Relaxed structures: MgBiVO5

Biaxial strain was applied to MgBiVO5 in the (001) plane. Positive strain is tensile. Indices refer to the conventional cell of the ordered crystal (P21/c). The atoms and the rest of the lattice relaxed, so that the only stress is the imposed one.

MgBiVO5 (P21/c), relaxed in PBEsol (VASP):
{"group": "P2_1/c", "cell": {"a": 5.314, "b": 11.543, "c": 7.866, "beta": 112.98}, "sites": [["Bi", "4e", 0.0637, 0.0965, 0.1781], ["Mg", "4e", 0.4493, 0.0784, 0.8238], ["O", "4e", 0.1506, 0.1751, 0.6349], ["O", "4e", 0.2391, 0.0269, 0.9845], ["O", "4e", 0.2515, 0.5723, 0.1729], ["O", "4e", 0.2975, 0.5687, 0.8267], ["O", "4e", 0.3267, 0.7146, 0.5154], ["V", "4e", 0.1883, 0.6485, 0.972]]}

MgBiVO5 (P21/c), +0.8% biaxial strain in the (001) plane, relaxed in PBEsol (VASP):
{"group": "P2_1/c", "cell": {"a": 5.356, "b": 11.635, "c": 7.828, "beta": 113.26}, "sites": [["Bi", "4e", 0.0626, 0.0954, 0.1789], ["Mg", "4e", 0.4498, 0.0782, 0.8237], ["O", "4e", 0.1496, 0.1744, 0.6366], ["O", "4e", 0.2392, 0.0265, 0.9848], ["O", "4e", 0.2512, 0.5727, 0.1728], ["O", "4e", 0.2972, 0.5694, 0.8268], ["O", "4e", 0.3237, 0.7143, 0.5153], ["V", "4e", 0.1878, 0.6493, 0.9714]]}

MgBiVO5 (P21/c), +1.6% biaxial strain in the (001) plane, relaxed in PBEsol (VASP):
{"group": "P2_1/c", "cell": {"a": 5.399, "b": 11.727, "c": 7.792, "beta": 113.58}, "sites": [["Bi", "4e", 0.0615, 0.0943, 0.1799], ["Mg", "4e", 0.4504, 0.0779, 0.8236], ["O", "4e", 0.1487, 0.1738, 0.6384], ["O", "4e", 0.2392, 0.026, 0.9852], ["O", "4e", 0.251, 0.5732, 0.1729], ["O", "4e", 0.2971, 0.5703, 0.8271], ["O", "4e", 0.3205, 0.7139, 0.5151], ["V", "4e", 0.1872, 0.6502, 0.9709]]}

MgBiVO5 (P21/c), +2.4% biaxial strain in the (001) plane, relaxed in PBEsol (VASP):
{"group": "P2_1/c", "cell": {"a": 5.441, "b": 11.819, "c": 7.758, "beta": 113.9}, "sites": [["Bi", "4e", 0.0605, 0.0932, 0.181], ["Mg", "4e", 0.4512, 0.0777, 0.8235], ["O", "4e", 0.148, 0.173, 0.64], ["O", "4e", 0.2393, 0.0256, 0.9857], ["O", "4e", 0.2509, 0.5737, 0.1731], ["O", "4e", 0.2968, 0.5711, 0.8274], ["O", "4e", 0.3171, 0.7136, 0.515], ["V", "4e", 0.1865, 0.651, 0.9704]]}

MgBiVO5 (P21/c), +2.4% biaxial strain in the (001) plane, other dimensions held, relaxed in PBEsol (VASP):
{"group": "P2_1/c", "cell": {"a": 5.441, "b": 11.819, "c": 7.894, "beta": 113.47}, "sites": [["Bi", "4e", 0.0562, 0.0929, 0.1783], ["Mg", "4e", 0.4522, 0.0778, 0.8237], ["O", "4e", 0.1481, 0.1721, 0.6424], ["O", "4e", 0.2412, 0.025, 0.9866], ["O", "4e", 0.2445, 0.5733, 0.1695], ["O", "4e", 0.2954, 0.5702, 0.8275], ["O", "4e", 0.3151, 0.7148, 0.5144], ["V", "4e", 0.1843, 0.6496, 0.9693]]}
